Relaxed structures: TaW3S5Se3

One point defect at a time was put into TaW3S5Se3: W vacancy (site 1 of 3); W vacancy (site 3 of 3); Cu interstitial. The perfect cell has 36 atoms. Its lattice was held, and the atoms relaxed.

TaW3S5Se3 (P3m1), relaxed in r2SCAN+D3(BJ):
{"group": "P3m1", "cell": {"a": 3.253, "c": 25.218}, "sites": [["S", "1a", 0, 0, 0.0641], ["S", "1a", 0, 0, 0.1857], ["S", "1a", 0, 0, 0.6893], ["S", "1b", "1/3", "2/3", 0.4377], ["S", "1b", "1/3", "2/3", 0.8091], ["Se", "1a", 0, 0, 0.5621], ["Se", "1b", "1/3", "2/3", 0.3104], ["Se", "1b", "1/3", "2/3", 0.9397], ["Ta", "1a", 0, 0, 0.8704], ["W", "1a", 0, 0, 0.3774], ["W", "1b", "1/3", "2/3", 0.1249], ["W", "1b", "1/3", "2/3", 0.6292]]}

TaW3S5Se3 (P3m1), relaxed in rVV10:
{"group": "P3m1", "cell": {"a": 3.301, "c": 25.395}, "sites": [["S", "1a", 0, 0, 0.3102], ["S", "1a", 0, 0, 0.8137], ["S", "1a", 0, 0, 0.9363], ["S", "1b", "1/3", "2/3", 0.1914], ["S", "1b", "1/3", "2/3", 0.5618], ["Se", "1a", 0, 0, 0.4388], ["Se", "1b", "1/3", "2/3", 0.0595], ["Se", "1b", "1/3", "2/3", 0.6904], ["Ta", "1a", 0, 0, 0.1297], ["W", "1a", 0, 0, 0.6225], ["W", "1b", "1/3", "2/3", 0.3708], ["W", "1b", "1/3", "2/3", 0.875]]}

A neutral W vacancy (site 1 of 3) in TaW3S5Se3 (P3m1), 36-atom cell, relaxed in r2SCAN+D3(BJ):
{"group": "P31m", "cell": {"a": 5.634, "c": 25.218}, "sites": [["S", "1a", 0, 0, 0.437], ["S", "1a", 0, 0, 0.8109], ["S", "2b", "1/3", "2/3", 0.4371], ["S", "2b", "1/3", "2/3", 0.8109], ["S", "3c", 0, 0.3334, 0.6895], ["S", "3c", 0, 0.3404, 0.0638], ["S", "3c", 0, 0.3932, 0.1848], ["Se", "1a", 0, 0, 0.3094], ["Se", "1a", 0, 0, 0.9415], ["Se", "2b", "1/3", "2/3", 0.3099], ["Se", "2b", "1/3", "2/3", 0.9417], ["Se", "3c", 0, 0.3333, 0.5622], ["Ta", "3c", 0, 0.3334, 0.8724], ["W", "1a", 0, 0, 0.6293], ["W", "2b", "1/3", "2/3", 0.12], ["W", "2b", "1/3", "2/3", 0.6293], ["W", "3c", 0, 0.3333, 0.3769]]}

A neutral W vacancy (site 1 of 3) in TaW3S5Se3 (P3m1), 36-atom cell, relaxed in rVV10:
{"group": "P31m", "cell": {"a": 5.717, "c": 25.395}, "sites": [["S", "1a", 0, 0, 0.4372], ["S", "1a", 0, 0, 0.8104], ["S", "2b", "1/3", "2/3", 0.4373], ["S", "2b", "1/3", "2/3", 0.8104], ["S", "3c", 0, 0.3334, 0.69], ["S", "3c", 0, 0.34, 0.064], ["S", "3c", 0, 0.3898, 0.1856], ["Se", "1a", 0, 0, 0.3082], ["Se", "1a", 0, 0, 0.9424], ["Se", "2b", "1/3", "2/3", 0.3087], ["Se", "2b", "1/3", "2/3", 0.9426], ["Se", "3c", 0, 0.3333, 0.5613], ["Ta", "3c", 0, 0.3334, 0.8723], ["W", "1a", 0, 0, 0.6293], ["W", "2b", "1/3", "2/3", 0.1206], ["W", "2b", "1/3", "2/3", 0.6293], ["W", "3c", 0, 0.3333, 0.3767]]}

A neutral W vacancy (site 3 of 3) in TaW3S5Se3 (P3m1), 36-atom cell, relaxed in r2SCAN+D3(BJ):
{"group": "P31m", "cell": {"a": 5.634, "c": 25.218}, "sites": [["S", "1a", 0, 0, 0.4377], ["S", "1a", 0, 0, 0.8076], ["S", "2b", "1/3", "2/3", 0.4375], ["S", "2b", "1/3", "2/3", 0.8076], ["S", "3c", 0, 0.3333, 0.1845], ["S", "3c", 0, 0.3333, 0.0629], ["S", "3c", 0, 0.3376, 0.6904], ["Se", "1a", 0, 0, 0.3103], ["Se", "1a", 0, 0, 0.9381], ["Se", "2b", "1/3", "2/3", 0.3102], ["Se", "2b", "1/3", "2/3", 0.9381], ["Se", "3c", 0, 0.3491, 0.5652], ["Ta", "3c", 0, 0.3335, 0.8689], ["W", "1a", 0, 0, 0.1237], ["W", "2b", "1/3", "2/3", 0.1237], ["W", "2b", "1/3", "2/3", 0.6359], ["W", "3c", 0, 0.3334, 0.3772]]}

A neutral W vacancy (site 3 of 3) in TaW3S5Se3 (P3m1), 36-atom cell, relaxed in rVV10:
{"group": "P31m", "cell": {"a": 5.717, "c": 25.395}, "sites": [["S", "1a", 0, 0, 0.4383], ["S", "1a", 0, 0, 0.807], ["S", "2b", "1/3", "2/3", 0.4381], ["S", "2b", "1/3", "2/3", 0.807], ["S", "3c", 0, 0.3333, 0.1852], ["S", "3c", 0, 0.3333, 0.0626], ["S", "3c", 0, 0.3367, 0.6906], ["Se", "1a", 0, 0, 0.3095], ["Se", "1a", 0, 0, 0.9389], ["Se", "2b", "1/3", "2/3", 0.3094], ["Se", "2b", "1/3", "2/3", 0.9389], ["Se", "3c", 0, 0.3439, 0.5644], ["Ta", "3c", 0, 0.3334, 0.8688], ["W", "1a", 0, 0, 0.1239], ["W", "2b", "1/3", "2/3", 0.1239], ["W", "2b", "1/3", "2/3", 0.636], ["W", "3c", 0, 0.3335, 0.3774]]}

A neutral Cu interstitial in TaW3S5Se3 (P3m1), 36-atom cell, relaxed in r2SCAN+D3(BJ):
{"group": "P31m", "cell": {"a": 5.634, "c": 25.218}, "sites": [["Cu", "1a", 0, 0, 0.0012], ["S", "1a", 0, 0, 0.4417], ["S", "2b", "1/3", "2/3", 0.4417], ["S", "3c", 0, 0.3333, 0.6945], ["S", "3c", 0, 0.3337, 0.1886], ["S", "3c", 0, 0.3356, 0.067], ["S", "3c", 0, 0.6682, 0.8107], ["Se", "1a", 0, 0, 0.3144], ["Se", "2b", "1/3", "2/3", 0.3144], ["Se", "3c", 0, 0.3333, 0.5674], ["Se", "3c", 0, 0.6571, 0.9414], ["Ta", "1a", 0, 0, 0.8722], ["Ta", "2b", "1/3", "2/3", 0.8715], ["W", "1a", 0, 0, 0.1282], ["W", "1a", 0, 0, 0.6345], ["W", "2b", "1/3", "2/3", 0.1278], ["W", "2b", "1/3", "2/3", 0.6345], ["W", "3c", 0, 0.3333, 0.3814]]}

A neutral Cu interstitial in TaW3S5Se3 (P3m1), 36-atom cell, relaxed in rVV10:
{"group": "P31m", "cell": {"a": 5.717, "c": 25.395}, "sites": [["Cu", "1a", 0, 0, 0.999], ["S", "1a", 0, 0, 0.4429], ["S", "2b", "1/3", "2/3", 0.4429], ["S", "3c", 0, 0.3333, 0.6944], ["S", "3c", 0, 0.3338, 0.1912], ["S", "3c", 0, 0.3353, 0.0686], ["S", "3c", 0, 0.6689, 0.8084], ["Se", "1a", 0, 0, 0.3142], ["Se", "2b", "1/3", "2/3", 0.3142], ["Se", "3c", 0, 0.3333, 0.5659], ["Se", "3c", 0, 0.6546, 0.9405], ["Ta", "1a", 0, 0, 0.8707], ["Ta", "2b", "1/3", "2/3", 0.8695], ["W", "1a", 0, 0, 0.1303], ["W", "1a", 0, 0, 0.6339], ["W", "2b", "1/3", "2/3", 0.1299], ["W", "2b", "1/3", "2/3", 0.6339], ["W", "3c", 0, 0.3333, 0.3821]]}
